Relaxed structures: Sn5Si7

In Sn5Si7, every Sn atom was replaced by Ge or Pb. Each began in the structure of Sn5Si7, and the atoms and the lattice relaxed within its symmetry.

Sn5Si7 (P3m1), relaxed in r2SCAN (our DFT code):
{"group": "P3m1", "cell": {"a": 4.17, "c": 20.658}, "sites": [["Si", "1a", 0, 0, 0.2585], ["Si", "1a", 0, 0, 0.745], ["Si", "1b", "1/3", "2/3", 0.4291], ["Si", "1b", "1/3", "2/3", 0.9155], ["Si", "1c", "2/3", "1/3", 0.4616], ["Si", "1c", "2/3", "1/3", 0.5754], ["Si", "1c", "2/3", "1/3", 0.9475], ["Sn", "1a", 0, 0, 0.1339], ["Sn", "1a", 0, 0, 0.6193], ["Sn", "1b", "1/3", "2/3", 0.3026], ["Sn", "1b", "1/3", "2/3", 0.7889], ["Sn", "1c", "2/3", "1/3", 0.0729]]}

Sn5Si7 (P3m1), relaxed in PBEsol (our DFT code):
{"group": "P3m1", "cell": {"a": 4.148, "c": 20.628}, "sites": [["Si", "1a", 0, 0, 0.2591], ["Si", "1a", 0, 0, 0.7448], ["Si", "1b", "1/3", "2/3", 0.43], ["Si", "1b", "1/3", "2/3", 0.9153], ["Si", "1c", "2/3", "1/3", 0.4615], ["Si", "1c", "2/3", "1/3", 0.5752], ["Si", "1c", "2/3", "1/3", 0.9461], ["Sn", "1a", 0, 0, 0.1347], ["Sn", "1a", 0, 0, 0.6192], ["Sn", "1b", "1/3", "2/3", 0.3037], ["Sn", "1b", "1/3", "2/3", 0.7889], ["Sn", "1c", "2/3", "1/3", 0.0716]]}

Sn5Si7 (P3m1), relaxed in LDA (CP2K):
{"group": "P3m1", "cell": {"a": 4.108, "c": 20.291}, "sites": [["Si", "1a", 0, 0, 0.258], ["Si", "1a", 0, 0, 0.7454], ["Si", "1b", "1/3", "2/3", 0.4286], ["Si", "1b", "1/3", "2/3", 0.9158], ["Si", "1c", "2/3", "1/3", 0.4611], ["Si", "1c", "2/3", "1/3", 0.5758], ["Si", "1c", "2/3", "1/3", 0.948], ["Sn", "1a", 0, 0, 0.1329], ["Sn", "1a", 0, 0, 0.6194], ["Sn", "1b", "1/3", "2/3", 0.3019], ["Sn", "1b", "1/3", "2/3", 0.7891], ["Sn", "1c", "2/3", "1/3", 0.0739]]}

Ge5Si7 (P3m1), relaxed in r2SCAN (our DFT code):
{"group": "P3m1", "cell": {"a": 3.912, "c": 19.134}, "sites": [["Ge", "1a", 0, 0, 0.1266], ["Ge", "1a", 0, 0, 0.6238], ["Ge", "1b", "1/3", "2/3", 0.2935], ["Ge", "1b", "1/3", "2/3", 0.791], ["Ge", "1c", "2/3", "1/3", 0.0816], ["Si", "1a", 0, 0, 0.2516], ["Si", "1a", 0, 0, 0.7491], ["Si", "1b", "1/3", "2/3", 0.4192], ["Si", "1b", "1/3", "2/3", 0.9169], ["Si", "1c", "2/3", "1/3", 0.4588], ["Si", "1c", "2/3", "1/3", 0.5817], ["Si", "1c", "2/3", "1/3", 0.9562]]}

Ge5Si7 (P3m1), relaxed in PBEsol (our DFT code):
{"group": "P3m1", "cell": {"a": 3.908, "c": 19.107}, "sites": [["Ge", "1a", 0, 0, 0.1267], ["Ge", "1a", 0, 0, 0.6237], ["Ge", "1b", "1/3", "2/3", 0.2936], ["Ge", "1b", "1/3", "2/3", 0.791], ["Ge", "1c", "2/3", "1/3", 0.0815], ["Si", "1a", 0, 0, 0.2517], ["Si", "1a", 0, 0, 0.7491], ["Si", "1b", "1/3", "2/3", 0.4194], ["Si", "1b", "1/3", "2/3", 0.9169], ["Si", "1c", "2/3", "1/3", 0.4588], ["Si", "1c", "2/3", "1/3", 0.5816], ["Si", "1c", "2/3", "1/3", 0.956]]}

Ge5Si7 (P3m1), relaxed in LDA (CP2K):
{"group": "P3m1", "cell": {"a": 3.868, "c": 18.913}, "sites": [["Ge", "1a", 0, 0, 0.1264], ["Ge", "1a", 0, 0, 0.6239], ["Ge", "1b", "1/3", "2/3", 0.2933], ["Ge", "1b", "1/3", "2/3", 0.7911], ["Ge", "1c", "2/3", "1/3", 0.0818], ["Si", "1a", 0, 0, 0.2514], ["Si", "1a", 0, 0, 0.7492], ["Si", "1b", "1/3", "2/3", 0.419], ["Si", "1b", "1/3", "2/3", 0.9169], ["Si", "1c", "2/3", "1/3", 0.4587], ["Si", "1c", "2/3", "1/3", 0.5819], ["Si", "1c", "2/3", "1/3", 0.9564]]}

Pb5Si7 (P3m1), unstable to distortion according to a learned potential, relaxed in PBEsol (our DFT code):
{"group": "P3m1", "cell": {"a": 3.996, "c": 23.67}, "sites": [["Pb", "1a", 0, 0, 0.16], ["Pb", "1a", 0, 0, 0.6207], ["Pb", "1b", "1/3", "2/3", 0.3292], ["Pb", "1b", "1/3", "2/3", 0.782], ["Pb", "1c", "2/3", "1/3", 0.0426], ["Si", "1a", 0, 0, 0.276], ["Si", "1a", 0, 0, 0.7316], ["Si", "1b", "1/3", "2/3", 0.4427], ["Si", "1b", "1/3", "2/3", 0.8959], ["Si", "1c", "2/3", "1/3", 0.4728], ["Si", "1c", "2/3", "1/3", 0.5715], ["Si", "1c", "2/3", "1/3", 0.9249]]}

Ge5Si7 (P3m1), held on the lattice of Sn5Si7, relaxed in r2SCAN (our DFT code):
{"group": "P3m1", "cell": {"a": 4.177, "c": 20.615}, "sites": [["Ge", "1a", 0, 0, 0.1266], ["Ge", "1a", 0, 0, 0.6234], ["Ge", "1b", "1/3", "2/3", 0.2939], ["Ge", "1b", "1/3", "2/3", 0.7907], ["Ge", "1c", "2/3", "1/3", 0.0819], ["Si", "1a", 0, 0, 0.2518], ["Si", "1a", 0, 0, 0.7486], ["Si", "1b", "1/3", "2/3", 0.4196], ["Si", "1b", "1/3", "2/3", 0.9166], ["Si", "1c", "2/3", "1/3", 0.4595], ["Si", "1c", "2/3", "1/3", 0.5812], ["Si", "1c", "2/3", "1/3", 0.9563]]}

Ge5Si7 (P3m1), held on the lattice of Sn5Si7, relaxed in PBEsol (our DFT code):
{"group": "P3m1", "cell": {"a": 4.155, "c": 20.582}, "sites": [["Ge", "1a", 0, 0, 0.1268], ["Ge", "1a", 0, 0, 0.6233], ["Ge", "1b", "1/3", "2/3", 0.2941], ["Ge", "1b", "1/3", "2/3", 0.7907], ["Ge", "1c", "2/3", "1/3", 0.0817], ["Si", "1a", 0, 0, 0.2518], ["Si", "1a", 0, 0, 0.7485], ["Si", "1b", "1/3", "2/3", 0.4197], ["Si", "1b", "1/3", "2/3", 0.9165], ["Si", "1c", "2/3", "1/3", 0.4596], ["Si", "1c", "2/3", "1/3", 0.5811], ["Si", "1c", "2/3", "1/3", 0.9562]]}
